Relaxed structures: MgSiO3

In MgSiO3, every Si atom was replaced by Ti, Ge or Sn. Each began in the structure of MgSiO3, and the atoms and the lattice relaxed within its symmetry.

MgSiO3 (Pnma), relaxed in r2SCAN+D3(BJ)-ATM:
{"group": "Pnma", "cell": {"a": 4.924, "b": 6.884, "c": 4.763}, "sites": [["Mg", "4c", 0.0579, 0.25, 0.4848], ["O", "4c", 0.0341, 0.75, 0.1037], ["O", "8d", 0.2013, 0.5534, 0.6962], ["Si", "4a", 0, 0, 0]]}

MgSnO3 (Pnma), unstable to distortion according to a learned potential, relaxed in r2SCAN+D3(BJ)-ATM:
{"group": "Pnma", "cell": {"a": 5.389, "b": 7.71, "c": 5.245}, "sites": [["Mg", "4c", 0.0441, 0.25, 0.4995], ["O", "4c", 0.0843, 0.75, 0.1345], ["O", "8d", 0.1772, 0.5714, 0.6717], ["Sn", "4a", 0, 0, 0]]}

MgTiO3 (Pnma), held on the lattice of MgSiO3, relaxed in r2SCAN:
{"group": "Pnma", "cell": {"a": 4.933, "b": 6.899, "c": 4.774}, "sites": [["Mg", "4c", 0.0752, 0.25, 0.4811], ["O", "4c", 0.0602, 0.75, 0.1423], ["O", "8d", 0.1818, 0.5722, 0.6759], ["Ti", "4a", 0, 0, 0]]}
